Relaxed structures: Gd2O3

Films of Gd2O3 with (0001) faces were cut to different thicknesses. Each has the bulk's composition, and bare surfaces. The in-plane lattice was held at the bulk's, and all atoms relaxed.

The (0001) surface of Gd2O3 (P-3m1), 5.8 Å film, spin-polarized, relaxed in PBEsol (VASP):
5
Lattice="3.7053 0 0 -1.8527 3.2089 0 0 0 17.1362" pbc="T T F"
O 0 2.139 6.482
Gd 1.853 1.07 7.12
O 0 0 8.568
Gd 0 2.139 10.016
O 1.853 1.07 10.654

The (0001) surface of Gd2O3 (P-3m1), 11.7 Å film, spin-polarized, relaxed in PBEsol (VASP):
10
Lattice="3.7053 0 0 -1.8527 3.2089 0 0 0 22.9719" pbc="T T F"
O 0 2.139 6.48
Gd 1.853 1.07 7.116
O 0 0 8.574
Gd 0 2.139 10.01
O 1.853 1.07 10.637
O 0 2.139 12.335
Gd 1.853 1.07 12.962
O 0 0 14.398
Gd 0 2.139 15.855
O 1.853 1.07 16.492

The (0001) surface of Gd2O3 (P-3m1), 17.5 Å film, spin-polarized, relaxed in PBEsol (VASP):
15
Lattice="3.7053 0 0 -1.8527 3.2089 0 0 0 28.8075" pbc="T T F"
O 0 2.139 6.478
Gd 1.853 1.07 7.114
O 0 0 8.571
Gd 0 2.139 10.008
O 1.853 1.07 10.634
O 0 2.139 12.334
Gd 1.853 1.07 12.959
O 0 0 14.404
Gd 0 2.139 15.848
O 1.853 1.07 16.474
O 0 2.139 18.173
Gd 1.853 1.07 18.8
O 0 0 20.236
Gd 0 2.139 21.693
O 1.853 1.07 22.33
